Relaxed structures: Hf2ZrS3Se3

In Hf2ZrS3Se3, one S atom in 12 (site 3 of 3) was replaced by Cl, As or Sb. All runs used one cell of 36 atoms, in which the atoms and the lattice relaxed.

Hf2ZrS3Se3 (P3m1), relaxed in PBE+D3(BJ) (VASP):
{"group": "P3m1", "cell": {"a": 3.672, "c": 17.698}, "sites": [["Hf", "1a", 0, 0, 0.0025], ["Hf", "1a", 0, 0, 0.3365], ["S", "1b", "1/3", "2/3", 0.4166], ["S", "1c", "2/3", "1/3", 0.2562], ["S", "1c", "2/3", "1/3", 0.5767], ["Se", "1b", "1/3", "2/3", 0.093], ["Se", "1b", "1/3", "2/3", 0.7499], ["Se", "1c", "2/3", "1/3", 0.912], ["Zr", "1a", 0, 0, 0.6565]]}

Cl substituting for S (site 3 of 3) in Hf2ZrS3Se3 (P3m1), 1 in 12, spin-polarized, relaxed in PBE+D3(BJ) (VASP):
{"group": "P3m1", "cell": {"a": 7.328, "c": 17.769}, "sites": [["Cl", "1a", 0, 0, 0.7468], ["Hf", "1b", "1/3", "2/3", 0.6631], ["Hf", "1b", "1/3", "2/3", 0.9986], ["Hf", "3d", 0.3335, 0.1668, 0.9984], ["Hf", "3d", 0.3448, 0.1724, 0.6609], ["S", "1a", 0, 0, 0.4231], ["S", "1c", "2/3", "1/3", 0.579], ["S", "3d", 0.0001, 0.5001, 0.4233], ["S", "3d", 0.1648, 0.3295, 0.5839], ["S", "3d", 0.5014, 0.0027, 0.7437], ["Se", "1a", 0, 0, 0.0885], ["Se", "1c", "2/3", "1/3", 0.2501], ["Se", "1c", "2/3", "1/3", 0.9079], ["Se", "3d", 0.1667, 0.3333, 0.25], ["Se", "3d", 0.167, 0.3339, 0.908], ["Se", "3d", 0.5, 0.0001, 0.0886], ["Zr", "1b", "1/3", "2/3", 0.3432], ["Zr", "3d", 0.3332, 0.1666, 0.3432]]}

As substituting for S (site 3 of 3) in Hf2ZrS3Se3 (P3m1), 1 in 12, spin-polarized, relaxed in PBE+D3(BJ) (VASP):
{"group": "P3m1", "cell": {"a": 7.338, "c": 17.587}, "sites": [["As", "1a", 0, 0, 0.7566], ["Hf", "1b", "1/3", "2/3", 0.6643], ["Hf", "1b", "1/3", "2/3", 0.9951], ["Hf", "3d", 0.3329, 0.1664, 0.6632], ["Hf", "3d", 0.3335, 0.1667, 0.997], ["S", "1a", 0, 0, 0.4234], ["S", "1c", "2/3", "1/3", 0.5829], ["S", "3d", 0.0013, 0.5006, 0.7448], ["S", "3d", 0.1671, 0.3342, 0.5826], ["S", "3d", 0.5002, 0.0003, 0.4236], ["Se", "1a", 0, 0, 0.0885], ["Se", "1c", "2/3", "1/3", 0.249], ["Se", "1c", "2/3", "1/3", 0.9061], ["Se", "3d", 0.0022, 0.5011, 0.0877], ["Se", "3d", 0.1651, 0.3302, 0.9051], ["Se", "3d", 0.1669, 0.3337, 0.2493], ["Zr", "1b", "1/3", "2/3", 0.3437], ["Zr", "3d", 0.3333, 0.1667, 0.3435]]}

Sb substituting for S (site 3 of 3) in Hf2ZrS3Se3 (P3m1), 1 in 12, spin-polarized, relaxed in PBE+D3(BJ) (VASP):
{"group": "P3m1", "cell": {"a": 7.354, "c": 17.738}, "sites": [["Hf", "1b", "1/3", "2/3", 0.6632], ["Hf", "1b", "1/3", "2/3", 0.9976], ["Hf", "3d", 0.334, 0.167, 0.0001], ["Hf", "3d", 0.3392, 0.1696, 0.6583], ["S", "1a", 0, 0, 0.4218], ["S", "1c", "2/3", "1/3", 0.579], ["S", "3d", 0.0001, 0.5001, 0.7413], ["S", "3d", 0.1668, 0.3336, 0.5812], ["S", "3d", 0.5001, 0.0002, 0.422], ["Sb", "1a", 0, 0, 0.7673], ["Se", "1a", 0, 0, 0.09], ["Se", "1c", "2/3", "1/3", 0.2493], ["Se", "1c", "2/3", "1/3", 0.9096], ["Se", "3d", 0.003, 0.5015, 0.0892], ["Se", "3d", 0.1647, 0.3295, 0.9086], ["Se", "3d", 0.1668, 0.3337, 0.2497], ["Zr", "1b", "1/3", "2/3", 0.3428], ["Zr", "3d", 0.3333, 0.1667, 0.3427]]}
